Relaxed structures: Co5Pd3

Films of Co5Pd3 with (11-20) faces were cut to different thicknesses. Each has the bulk's composition, and bare surfaces. The in-plane lattice was held at the bulk's, and all atoms relaxed.

Co5Pd3 (P3m1), spin-polarized, relaxed in PBEsol:
{"group": "P3m1", "cell": {"a": 2.607, "c": 16.567}, "sites": [["Co", "1b", "1/3", "2/3", 0.0642], ["Co", "1b", "1/3", "2/3", 0.5762], ["Co", "1b", "1/3", "2/3", 0.8052], ["Co", "1c", "2/3", "1/3", 0.1763], ["Co", "1c", "2/3", "1/3", 0.6907], ["Pd", "1b", "1/3", "2/3", 0.3043], ["Pd", "1c", "2/3", "1/3", 0.4487], ["Pd", "1c", "2/3", "1/3", 0.9344]]}

Co5Pd3 (P3m1), spin-polarized, relaxed in r2SCAN:
{"group": "P3m1", "cell": {"a": 2.634, "c": 16.692}, "sites": [["Co", "1b", "1/3", "2/3", 0.064], ["Co", "1b", "1/3", "2/3", 0.5767], ["Co", "1b", "1/3", "2/3", 0.8045], ["Co", "1c", "2/3", "1/3", 0.1764], ["Co", "1c", "2/3", "1/3", 0.691], ["Pd", "1b", "1/3", "2/3", 0.3041], ["Pd", "1c", "2/3", "1/3", 0.4493], ["Pd", "1c", "2/3", "1/3", 0.934]]}

The (11-20) surface of Co5Pd3 (P3m1), 3.9 Å film, spin-polarized, relaxed in PBEsol:
24
Lattice="16.5671 0 0 0 4.5162 0 0 0 15.6074" pbc="T T F"
Pd 11.547 0.751 6.427
Pd 1.056 3.83 6.424
Pd 9.14 3.756 6.427
Co 3.198 0.628 6.707
Co 7.09 0.635 6.704
Co 15.464 0.691 6.685
Co 5.157 3.887 6.675
Co 13.608 3.856 6.686
Pd 9.24 1.499 7.804
Pd 1.057 1.589 7.804
Co 5.131 1.568 7.804
Co 13.582 1.629 7.804
Co 3.219 2.943 7.804
Co 7.081 2.889 7.804
Pd 11.45 3.014 7.804
Co 15.524 2.996 7.804
Co 3.198 0.628 8.901
Co 7.09 0.635 8.903
Co 15.464 0.691 8.922
Co 5.157 3.887 8.933
Co 13.608 3.856 8.921
Pd 11.547 0.751 9.18
Pd 1.056 3.83 9.184
Pd 9.14 3.756 9.18

The (11-20) surface of Co5Pd3 (P3m1), 3.9 Å film, spin-polarized, relaxed in r2SCAN:
24
Lattice="16.6918 0 0 0 4.5618 0 0 0 15.6074" pbc="T T F"
Pd 11.638 0.8 6.42
Pd 1.064 3.796 6.386
Pd 9.218 3.856 6.432
Co 13.71 3.955 6.641
Co 3.195 0.598 6.653
Co 15.649 0.647 6.659
Co 7.127 0.709 6.672
Co 5.145 3.866 6.665
Pd 1.085 1.544 7.804
Co 5.132 1.507 7.804
Pd 9.292 1.574 7.804
Co 13.725 1.622 7.804
Co 3.23 2.963 7.804
Co 7.141 2.979 7.804
Co 15.613 3.017 7.804
Pd 11.589 3.081 7.804
Co 15.649 0.647 8.949
Co 7.127 0.709 8.936
Co 5.145 3.866 8.942
Co 3.195 0.598 8.955
Co 13.71 3.955 8.966
Pd 11.638 0.8 9.187
Pd 1.064 3.796 9.222
Pd 9.218 3.856 9.175

The (11-20) surface of Co5Pd3 (P3m1), 5.2 Å film, spin-polarized, relaxed in PBEsol:
32
Lattice="16.5671 0 0 0 4.5162 0 0 0 16.9112" pbc="T T F"
Pd 11.535 0.787 6.355
Pd 9.148 3.743 6.355
Pd 1.054 3.819 6.385
Co 3.198 0.611 6.835
Co 7.1 0.606 6.819
Co 15.484 0.672 6.8
Co 5.157 3.873 6.837
Co 13.587 3.915 6.799
Pd 9.24 1.477 7.735
Pd 11.449 3.05 7.735
Pd 1.057 1.561 7.758
Co 5.154 1.586 7.77
Co 13.55 1.599 7.776
Co 3.187 2.933 7.766
Co 7.142 2.916 7.769
Co 15.494 2.983 7.782
Co 3.187 0.675 9.145
Co 7.142 0.658 9.142
Co 15.494 0.724 9.13
Co 5.154 3.844 9.141
Co 13.55 3.857 9.135
Pd 11.449 0.791 9.176
Pd 9.24 3.735 9.176
Pd 1.057 3.819 9.153
Co 5.157 1.615 10.074
Co 13.587 1.657 10.112
Co 3.198 2.869 10.076
Co 7.1 2.864 10.092
Co 15.484 2.93 10.111
Pd 1.054 1.561 10.526
Pd 9.148 1.485 10.556
Pd 11.535 3.045 10.556

The (11-20) surface of Co5Pd3 (P3m1), 5.2 Å film, spin-polarized, relaxed in r2SCAN:
32
Lattice="16.6918 0 0 0 4.5618 0 0 0 16.9112" pbc="T T F"
Pd 11.617 0.794 6.338
Pd 9.22 3.776 6.336
Pd 1.062 3.85 6.364
Co 3.2 0.625 6.789
Co 7.163 0.598 6.781
Co 15.638 0.688 6.764
Co 5.185 3.89 6.801
Co 13.674 3.971 6.773
Pd 9.294 1.493 7.737
Co 13.665 1.618 7.749
Co 7.189 2.937 7.738
Co 3.221 2.978 7.741
Pd 11.552 3.077 7.737
Pd 1.069 1.589 7.767
Co 5.191 1.569 7.762
Co 15.597 3.041 7.754
Pd 1.069 3.87 9.145
Co 5.191 3.85 9.149
Co 3.221 0.697 9.171
Co 7.189 0.656 9.173
Pd 11.552 0.796 9.174
Co 15.597 0.76 9.157
Pd 9.294 3.774 9.174
Co 13.665 3.899 9.162
Co 5.185 1.609 10.11
Co 13.674 1.69 10.138
Co 3.2 2.906 10.122
Co 7.163 2.879 10.13
Co 15.638 2.969 10.147
Pd 1.062 1.569 10.547
Pd 9.22 1.495 10.575
Pd 11.617 3.075 10.573

The (11-20) surface of Co5Pd3 (P3m1), 6.5 Å film, spin-polarized, relaxed in PBEsol:
40
Lattice="16.5671 0 0 0 4.5162 0 0 0 18.2149" pbc="T T F"
Pd 11.559 0.762 6.369
Pd 1.07 3.808 6.384
Pd 9.098 3.754 6.371
Co 3.211 0.635 6.807
Co 7.052 0.663 6.792
Co 15.487 0.682 6.772
Co 5.154 3.848 6.777
Co 13.617 3.865 6.764
Pd 9.218 1.495 7.692
Pd 1.064 1.558 7.722
Pd 11.464 3.021 7.689
Co 13.593 1.578 7.828
Co 7.084 2.935 7.841
Co 3.221 2.961 7.844
Co 15.495 3.003 7.843
Co 5.139 1.548 7.867
Co 3.195 0.727 9.107
Co 7.123 0.729 9.107
Pd 11.497 0.768 9.107
Co 15.475 0.775 9.107
Pd 9.194 3.745 9.107
Pd 1.067 3.803 9.107
Co 5.158 3.781 9.107
Co 13.582 3.763 9.107
Co 5.139 1.548 10.348
Co 13.593 1.578 10.387
Co 7.084 2.935 10.374
Co 3.221 2.961 10.371
Co 15.495 3.003 10.372
Pd 9.218 1.495 10.523
Pd 1.064 1.558 10.493
Pd 11.464 3.021 10.525
Co 3.211 0.635 11.408
Co 7.052 0.663 11.423
Co 15.487 0.682 11.442
Co 5.154 3.848 11.438
Co 13.617 3.865 11.451
Pd 11.559 0.762 11.846
Pd 1.07 3.808 11.831
Pd 9.098 3.754 11.843

The (11-20) surface of Co5Pd3 (P3m1), 6.5 Å film, spin-polarized, relaxed in r2SCAN:
40
Lattice="16.6918 0 0 0 4.5618 0 0 0 18.2149" pbc="T T F"
Pd 11.661 0.781 6.35
Pd 1.072 3.842 6.355
Pd 9.161 3.789 6.358
Co 15.651 0.675 6.742
Co 13.696 3.905 6.741
Co 3.206 0.64 6.773
Co 7.108 0.675 6.772
Co 5.181 3.848 6.771
Pd 9.287 1.507 7.683
Pd 1.076 1.589 7.717
Pd 11.556 3.058 7.681
Co 5.165 1.539 7.847
Co 13.713 1.596 7.825
Co 3.255 2.999 7.845
Co 7.133 2.958 7.83
Co 15.599 3.043 7.833
Co 3.193 0.735 9.107
Co 7.205 0.733 9.107
Pd 11.591 0.789 9.107
Co 15.608 0.75 9.107
Pd 9.258 3.777 9.107
Co 13.668 3.838 9.107
Pd 1.078 3.854 9.107
Co 5.198 3.865 9.107
Co 5.165 1.539 10.367
Co 13.713 1.596 10.39
Co 3.255 2.999 10.37
Co 7.133 2.958 10.385
Co 15.599 3.043 10.381
Pd 9.287 1.507 10.532
Pd 1.076 1.589 10.497
Pd 11.556 3.058 10.533
Co 3.206 0.64 11.442
Co 7.108 0.675 11.442
Co 5.181 3.848 11.444
Co 15.651 0.675 11.473
Co 13.696 3.905 11.474
Pd 11.661 0.781 11.865
Pd 1.072 3.842 11.86
Pd 9.161 3.789 11.857
